Orthorhombic VSiC2 from first principles

VSiC2 was derived from WSiC2 (Pmn21; itself made from SiC by substitution) by replacing W by V.

r2SCAN: meta-GGA DFT (our DFT code), gave the structure
PBEsol: plane-wave DFT (our DFT code), relaxed for itself

Computing times, on virtual CPUs of a shared AMD EPYC server
Method | k-points | One run
r2SCAN (our DFT code) | 12×6×8 | 62 s on 1 CPU
PBEsol (our DFT code) | 12×6×8 | 51 s on 1 CPU
LAK (VASP) | 12×6×8 | not given
HSE06 (our DFT code) | 10×5×7 | 1.6 min on 2 CPUs
PBEsol+DMFT (w2dynamics) | 12×8×6 | not given
One run is the wall time to compute the 8-atom cell from scratch, at fixed geometry with those k-points, plus any analysis of its bands, orbitals and charges, which differs between methods. DMFT's k-points and times are for primitive cells, which can have fewer atoms, and one run covers its bands and all the iterations of its loop.

The formation energy's elemental references include diamond-cubic C. The resistivity is only the part that phonons cause in a perfect, ordered crystal, by the Boltzmann equation with harmonic phonons and no thermal expansion. In tests, half of 74 compounds measured 1.1 to 2 times r2SCAN's value, or 1.2 to 2.1 times PBEsol's, in part from their defects. A quarter measured more, carbides often several times as much, and a few about a third less than was computed. With a mean free path under about 3 nm a real metal's resistivity begins to saturate. That is left out, and may be why PBEsol puts titanium's and vanadium's about 25% high. Vanadium's is 60% high in r2SCAN, which makes its coupling too strong. The mean over directions is the inverse of the mean conductivity, and is near a polycrystal's value. A review of the runs doubts the formation energy from HSE06 (our DFT code) and LAK (VASP), as a missing or small moment may come from starting with too little spin, or none.

Property | r2SCAN | PBEsol
Formation energy (eV/atom) | −0.016 | 0.106
Volume per atom (Å³) | 10.91 | 10.80
Resistivity from phonons at 300 K (mean over directions), in μΩ cm | 99.1 | 83.2
Bulk modulus (GPa) | n/a | 211

It has no band gap in r2SCAN, and the states at the Fermi level are mainly V d. It has none in HSE06 either. Dynamical mean-field theory (PBEsol+DMFT in w2dynamics; U = 4.9 eV and J = 0.64 eV on V d) describes the paramagnet at 600 K. Such results depend on U and J. The paramagnet is a Fermi liquid. It has a mass enhancement of 1.2 and no large unscreened d moment.

At 0 K, r2SCAN finds no imaginary vibration in a supercell of 192 atoms.

The crystal is orthorhombic (Pmn21). Its primitive cell in extended XYZ format, in Å:
8
Lattice="3.0954 0 0 0 6.3874 0 0 0 4.4148" pbc="T T T"
C 0 5.482 4.398
C 1.548 0.906 2.191
C 0 2.446 0.013
C 1.548 3.942 2.221
Si 1.548 2.433 1.072
Si 0 3.954 3.28
V 1.548 5.621 1.138
V 0 0.766 3.346